Relaxed structures: HgIn2S4

One point defect at a time was put into HgIn2S4: S vacancy; S-on-Hg antisite. The perfect cell has 28 atoms. Its lattice was held, and the atoms relaxed.

HgIn2S4 (Fd-3m), relaxed in HSE06:
{"group": "Fd-3m", "origin": 2, "cell": {"a": 10.924}, "sites": [["Hg", "8a", 0.125, 0.125, 0.125], ["In", "16d", 0, 0, 0.5], ["S", "32e", 0.0103, 0.0103, 0.7397]]}

HgIn2S4 (started in Fd-3m), relaxed in r2SCAN:
{"group": "I4_1/amd", "origin": 2, "cell": {"a": 7.737, "c": 10.942}, "sites": [["Hg", "4b", 0, 0.25, 0.375], ["In", "8c", 0, 0, 0], ["S", "16h", 0, 0.0202, 0.7602]]}

HgIn2S4 (started in Fd-3m), relaxed in r2SCAN+D4+SOC:
{"group": "I4_1/amd", "origin": 2, "cell": {"a": 7.699, "c": 10.888}, "sites": [["Hg", "4b", 0, 0.25, 0.375], ["In", "8c", 0, 0, 0], ["S", "16h", 0, 0.0194, 0.7598]]}

A neutral S vacancy in HgIn2S4 (Fd-3m), 28-atom cell, relaxed in HSE06:
27
Lattice="5.4618 0 5.4618 5.4618 0 -5.4618 0 10.9236 0" pbc="T T T"
In 4.124 9.482 -3.936
S 6.923 1.442 -1.55
In 6.767 4.141 -1.447
S 4.062 9.434 -1.4
S 4.134 4.095 -1.327
In 4.125 6.74 -1.337
S 6.696 6.694 -1.347
In 1.526 9.482 -1.338
Hg 5.573 0.088 0.111
Hg 0.054 5.571 0.054
S 9.565 1.137 1.131
S 6.643 4.111 1.181
S 4.115 6.694 1.234
In 6.686 6.745 1.224
S 1.16 9.579 1.16
In 1.285 1.235 1.285
In 4.015 4.141 1.305
S 1.402 3.876 1.402
S 3.911 1.442 1.461
S 9.359 6.909 1.46
S 6.951 9.394 1.489
Hg 8.111 2.691 2.65
Hg 3.641 8.968 3.641
S 3.948 4.08 3.948
S 6.921 6.909 3.898
S 6.593 1.137 4.103
In 4.052 1.588 4.052

A neutral S vacancy in HgIn2S4 (Fd-3m), 28-atom cell, relaxed in PBEsol:
27
Lattice="5.4369 0 5.4369 5.4369 0 -5.4369 0 10.8739 0" pbc="T T T"
In 4.102 9.434 -3.959
S 6.886 1.436 -1.534
In 6.736 4.134 -1.444
S 6.691 6.7 -1.357
S 4.029 9.404 -1.408
S 4.109 4.093 -1.328
In 4.111 6.74 -1.326
In 1.478 9.434 -1.335
Hg 0.049 5.535 0.049
Hg 5.524 0.068 0.087
S 9.523 1.138 1.136
S 6.613 4.099 1.176
In 6.653 6.725 1.217
S 1.18 9.509 1.18
In 1.289 1.212 1.289
In 3.993 4.134 1.299
S 4.08 6.7 1.254
S 3.903 1.436 1.449
S 1.39 3.86 1.39
S 9.317 6.866 1.45
S 6.907 9.357 1.47
Hg 8.071 2.674 2.635
Hg 3.676 8.835 3.676
S 3.934 4.074 3.934
S 6.887 6.866 3.88
In 4.034 1.575 4.034
S 6.573 1.138 4.086

A neutral S vacancy in HgIn2S4 (Fd-3m), 28-atom cell, relaxed in r2SCAN:
27
Lattice="5.4712 0 5.4712 5.4712 0 -5.4712 0 10.9424 0" pbc="T T T"
In 4.131 9.493 -3.953
S 6.929 1.441 -1.555
In 6.783 4.152 -1.454
S 6.716 6.719 -1.363
S 4.065 9.456 -1.407
S 4.141 4.109 -1.33
In 4.133 6.767 -1.338
In 1.518 9.493 -1.34
Hg 5.587 0.091 0.115
Hg 0.063 5.587 0.063
S 9.578 1.133 1.134
S 6.652 4.119 1.181
S 4.109 6.719 1.245
In 6.691 6.76 1.22
S 1.174 9.574 1.174
In 1.286 1.222 1.286
In 4.017 4.152 1.312
S 1.399 3.877 1.399
S 3.916 1.441 1.458
S 9.371 6.914 1.458
S 6.958 9.408 1.486
Hg 8.127 2.703 2.656
Hg 3.68 8.999 3.68
S 6.929 6.914 3.9
S 3.958 4.085 3.958
S 6.605 1.133 4.107
In 4.055 1.579 4.055

A neutral S vacancy in HgIn2S4 (Fd-3m), 28-atom cell, relaxed in r2SCAN+D4+SOC:
27
Lattice="5.4441 0 5.4441 5.4441 0 -5.4441 0 10.8881 0" pbc="T T T"
In 4.112 9.444 -3.95
S 6.891 1.431 -1.54
In 6.751 4.137 -1.447
S 6.693 6.702 -1.364
S 4.04 9.416 -1.404
S 4.118 4.092 -1.326
In 4.113 6.743 -1.331
In 1.494 9.444 -1.332
Hg 5.548 0.08 0.104
Hg 0.059 5.552 0.059
S 9.531 1.133 1.136
S 6.623 4.1 1.179
S 4.08 6.702 1.249
In 6.658 6.733 1.214
S 1.182 9.516 1.182
In 1.286 1.212 1.286
In 3.997 4.137 1.307
S 3.904 1.431 1.447
S 1.389 3.861 1.389
S 9.328 6.873 1.445
S 6.917 9.367 1.473
Hg 8.088 2.686 2.644
Hg 3.66 8.934 3.66
S 3.944 4.065 3.944
S 6.889 6.873 3.884
In 4.036 1.56 4.036
S 6.58 1.133 4.087

A neutral S-on-Hg antisite in HgIn2S4 (Fd-3m), 28-atom cell, relaxed in HSE06:
28
Lattice="5.4618 0 5.4618 5.4618 0 -5.4618 0 10.9236 0" pbc="T T T"
S 4.211 1.291 -4.018
In 6.803 1.409 -4.024
S 6.909 4.001 -3.931
Hg 2.668 2.802 -2.587
S 3.956 9.443 -1.51
S 6.941 1.505 -1.42
S 9.424 3.939 -1.406
In 4.168 6.814 -1.437
In 6.811 4.174 -1.3
In 9.557 1.32 -1.179
S 6.719 6.717 -1.213
S 1.254 1.248 -1.139
S 4.175 4.203 -1.107
S 9.699 9.701 -0.961
Hg 5.428 0.024 -0.084
S 3.852 6.862 1.131
S 1.452 9.321 1.242
S 6.604 4.187 1.348
In 6.789 6.816 1.299
In 4.041 3.858 1.458
S 9.407 6.897 1.475
S 6.773 9.451 1.534
In 9.321 9.583 1.454
S 3.941 1.324 1.59
S 3.368 8.761 1.755
S 6.897 6.914 3.873
In 6.762 9.526 4.151
Hg 5.486 5.534 5.419

A neutral S-on-Hg antisite in HgIn2S4 (Fd-3m), 28-atom cell, relaxed in PBEsol:
28
Lattice="5.4369 0 5.4369 5.4369 0 -5.4369 0 10.8739 0" pbc="T T T"
S 4.181 1.284 -3.995
In 6.782 1.354 -4.011
S 6.876 3.967 -3.928
Hg 2.655 2.788 -2.575
S 3.919 9.404 -1.47
S 6.911 1.509 -1.417
S 9.395 3.925 -1.394
In 4.154 6.783 -1.425
In 6.79 4.173 -1.308
In 9.51 1.303 -1.175
S 6.712 6.717 -1.231
S 1.245 1.234 -1.15
S 4.161 4.183 -1.109
S 9.599 9.619 -0.977
Hg 5.415 0.033 -0.106
Hg 0.035 5.492 -0.026
S 3.836 6.836 1.155
S 6.591 4.172 1.338
In 6.748 6.793 1.291
S 1.421 9.307 1.276
In 4.031 3.84 1.451
S 9.368 6.863 1.461
S 6.72 9.41 1.526
In 9.281 9.539 1.462
S 3.942 1.3 1.579
S 3.386 8.775 1.713
S 6.874 6.877 3.875
In 6.696 9.472 4.14

A neutral S-on-Hg antisite in HgIn2S4 (Fd-3m), 28-atom cell, relaxed in r2SCAN:
28
Lattice="5.4712 0 5.4712 5.4712 0 -5.4712 0 10.9424 0" pbc="T T T"
S 4.222 1.287 -4.02
In 6.825 1.39 -4.026
S 6.91 3.998 -3.94
Hg 2.666 2.811 -2.602
S 3.957 9.454 -1.498
S 6.957 1.508 -1.416
S 9.444 3.95 -1.4
In 4.176 6.818 -1.446
In 6.823 4.185 -1.305
In 9.579 1.324 -1.18
S 6.741 6.742 -1.236
S 1.262 1.247 -1.144
S 4.182 4.207 -1.116
S 9.701 9.709 -0.972
Hg 5.427 0.033 -0.09
Hg 0.042 5.543 -0.041
S 3.866 6.856 1.141
S 6.616 4.205 1.347
In 6.803 6.841 1.289
S 1.435 9.34 1.258
In 4.039 3.893 1.465
S 9.426 6.908 1.468
S 6.787 9.473 1.531
In 9.354 9.594 1.462
S 3.959 1.337 1.595
S 3.354 8.754 1.783
S 6.913 6.926 3.881
In 6.765 9.542 4.153

A neutral S-on-Hg antisite in HgIn2S4 (Fd-3m), 28-atom cell, relaxed in r2SCAN+D4+SOC:
28
Lattice="5.4441 0 5.4441 5.4441 0 -5.4441 0 10.8881 0" pbc="T T T"
S 4.198 1.285 -3.994
In 6.797 1.365 -4.005
S 6.868 3.973 -3.93
Hg 2.648 2.801 -2.597
S 3.937 9.41 -1.475
S 6.923 1.499 -1.406
S 9.403 3.938 -1.391
In 4.156 6.782 -1.444
In 6.792 4.17 -1.307
In 9.535 1.32 -1.174
S 6.715 6.722 -1.247
S 1.263 1.243 -1.144
S 4.159 4.181 -1.121
S 9.644 9.657 -0.967
Hg 5.404 0.038 -0.092
Hg 0.045 5.512 -0.037
S 3.847 6.81 1.141
S 6.589 4.185 1.337
In 6.765 6.813 1.274
S 1.415 9.297 1.267
In 4.017 3.883 1.454
S 9.382 6.872 1.452
S 6.747 9.432 1.52
In 9.31 9.55 1.463
S 3.95 1.328 1.584
S 3.329 8.697 1.805
S 6.877 6.889 3.865
In 6.726 9.493 4.135
